Relaxed structures: Cu2InGaSe4

A uniaxial stress strained Cu2InGaSe4 along [001]. Positive strain is tensile. The atoms and the rest of the lattice relaxed, so that the only stress is the imposed one.

Cu2InGaSe4 (I-42m), relaxed in PBE (GPAW):
{"group": "I-42m", "cell": {"a": 5.787, "c": 11.496}, "sites": [["Cu", "4d", 0, 0.5, 0.25], ["Ga", "2a", 0, 0, 0], ["In", "2b", 0, 0, 0.5], ["Se", "8i", 0.2372, 0.2372, 0.8651]]}

Cu2InGaSe4 (I-42m), +0.75% uniaxial strain along [001], relaxed in PBE (GPAW):
{"group": "I-42m", "cell": {"a": 5.771, "c": 11.586}, "sites": [["Cu", "4d", 0, 0.5, 0.25], ["Ga", "2a", 0, 0, 0], ["In", "2b", 0, 0, 0.5], ["Se", "8i", 0.2372, 0.2372, 0.8653]]}

Cu2InGaSe4 (I-42m), +1.5% uniaxial strain along [001], relaxed in PBE (GPAW):
{"group": "I-42m", "cell": {"a": 5.755, "c": 11.672}, "sites": [["Cu", "4d", 0, 0.5, 0.25], ["Ga", "2a", 0, 0, 0], ["In", "2b", 0, 0, 0.5], ["Se", "8i", 0.2372, 0.2372, 0.8656]]}

Cu2InGaSe4 (I-42m), +2.25% uniaxial strain along [001], relaxed in PBE (GPAW):
{"group": "I-42m", "cell": {"a": 5.739, "c": 11.758}, "sites": [["Cu", "4d", 0, 0.5, 0.25], ["Ga", "2a", 0, 0, 0], ["In", "2b", 0, 0, 0.5], ["Se", "8i", 0.2372, 0.2372, 0.8658]]}

Cu2InGaSe4 (I-42m), +2.25% uniaxial strain along [001], other dimensions held, relaxed in PBE (GPAW):
{"group": "Fmm2", "cell": {"a": 8.182, "b": 8.184, "c": 11.758}, "sites": [["Cu", "8b", 0.25, 0.25, 0], ["Ga", "4a", 0, 0, 0.25], ["In", "4a", 0, 0, 0.75], ["Se", "8c", 0, 0.2373, 0.3841], ["Se", "8d", 0.2373, 0, 0.1158]]}
